Zr4TiC4 (I4/m)

Zr4TiC4 was modelled from Zr4NbC4 (I4/m) by replacing Nb by Ti.

Method
r2SCAN: meta-GGA DFT, gave the structure
PBEsol: plane-wave DFT, relaxed for itself
PET-OMat-S: machine-learned potential, relaxed for itself

Computing times, on virtual CPUs of a shared Intel Xeon server
Method | k-points | One run
r2SCAN | 7×7×7 | 70 s on 1 CPU
PBEsol | 7×7×7 | 51 s on 1 CPU
r2SCAN (second run) | 7×7×7 | 69 s on 1 CPU
PET-OMat-S | n/a | under 1 s on 1 CPU
One run is the wall time to compute the 9-atom cell from scratch, at fixed geometry with those k-points, plus any analysis of its bands, orbitals and charges, which differs between methods.

The formation energy's elemental references include diamond-cubic C. The density of states is a broadened average over interpolated bands, and can be 20% or more from the value at the Fermi level itself.

Structure
data_Zr4TiC4
_symmetry_space_group_name_H-M 'I4/m'
_symmetry_Int_Tables_number 87
_cell_length_a 7.321
_cell_length_b 7.321
_cell_length_c 4.699
_cell_angle_alpha 90
_cell_angle_beta 90
_cell_angle_gamma 90
loop_
_atom_site_label
_atom_site_fract_x
_atom_site_fract_y
_atom_site_fract_z
C1 0.2901 0.0946 0
Zr1 0.1905 0.3905 0
Ti1 0 0 0

Stability
At 0 K, PBEsol finds no imaginary vibration at the zone centre.

Properties
Property | r2SCAN | PBEsol | PET-OMat-S
Formation energy (eV/atom) | −0.954 | −0.842 | −0.825
Volume per atom (Å³) | 13.99 | 13.60 | 13.95
Bulk modulus (GPa) | 186 | 192 | 172
Density of states at E_F (states/eV per atom) | 0.28 | 0.30 | n/a
Shear modulus (GPa) | 137 | 139 | 126
Debye temperature from elasticity (K) | 648 | 649 | 621
Highest phonon at Γ (cm⁻¹) | n/a | 657 | 637

It has no band gap in r2SCAN, and the states at the Fermi level are mainly Zr d and Ti d.